Computed properties of TlInBr2Cl (P1)

TlInBr2Cl was built from TlInCl3 (R3) by replacing 66.7% of the Cl by Br in an ordered pattern.

We optimised the atoms and lattice with plane-wave PBEsol in our DFT code. We then ran G0W0@r2SCAN (VASP) on the result. For comparison we relaxed it with the machine-learned potential PET-OMAD-S.

Computing times, on virtual CPUs of a shared AMD EPYC server
Method | k-points | One run
PBEsol (our DFT code) | 4×4×4 | 80 s on 1 CPU
r2SCAN (our DFT code) | 4×4×4 | 61 s on 1 CPU
DD-r2SCANH (VASP) | 2×2×2 | not given
HSE06 (VASP) | 2×2×2 | not given
G0W0@r2SCAN (VASP) | 2×2×2 | not given
evGW0@PBEsol (VASP) | 2×2×2 | not given
PET-OMAD-S | n/a | under 1 s on 1 CPU
One run is the wall time to compute the 10-atom cell from scratch, at fixed geometry with those k-points, plus any analysis of its bands, orbitals and charges, which differs between methods. One run of DD-r2SCANH (VASP) leaves out the run for its permittivity.

The G0W0@r2SCAN gap is rough, as its basis and k-mesh aren't fully converged. Spin-orbit coupling is left out of the properties listed below, though the crystal holds Tl. The formation energy's elemental references include the Br2 molecule.

The crystal is triclinic (P1). Its primitive cell in POSCAR format:
TlInBr2Cl
1.0
3.8541 -2.2308 -6.6294
-3.73 -2.402 -6.4925
0.2117 4.4956 -6.5117
Br Cl In Tl
4 2 2 2
Direct
0.9708 0.1547 0.5415
0.1478 0.5079 0.9836
0.4287 0.0949 0.6187
0.6186 0.4355 0.066
0.5429 0.9708 0.1621
0.0807 0.6225 0.4237
0.7901 0.7919 0.786
0.2934 0.2928 0.2958
0.0021 0.9802 0.0088
0.4993 0.5232 0.4881

At 0 K, PBEsol finds no imaginary vibration at the zone centre, though PET-OMAD-S finds a vibration that is very soft or unstable.

Band gap (eV): PBEsol gives 1.17, G0W0@r2SCAN gives 2.62
Formation energy (eV/atom): PBEsol gives −0.935, PET-OMAD-S gives −0.919
Volume per atom (Å³): PBEsol gives 33.78, PET-OMAD-S gives 33.73
Mean static permittivity: PBEsol gives 15.1

In PBEsol the gap is indirect; the valence edge is mainly Br p and In s. The self-consistent evGW0@PBEsol in the program VASP gives a band gap of 2.53 eV. OptB88-vdW in the program VASP has no result, as its relaxation didn't settle in 14 steps. TM in the program VASP has no result, as its relaxation didn't settle in 14 steps.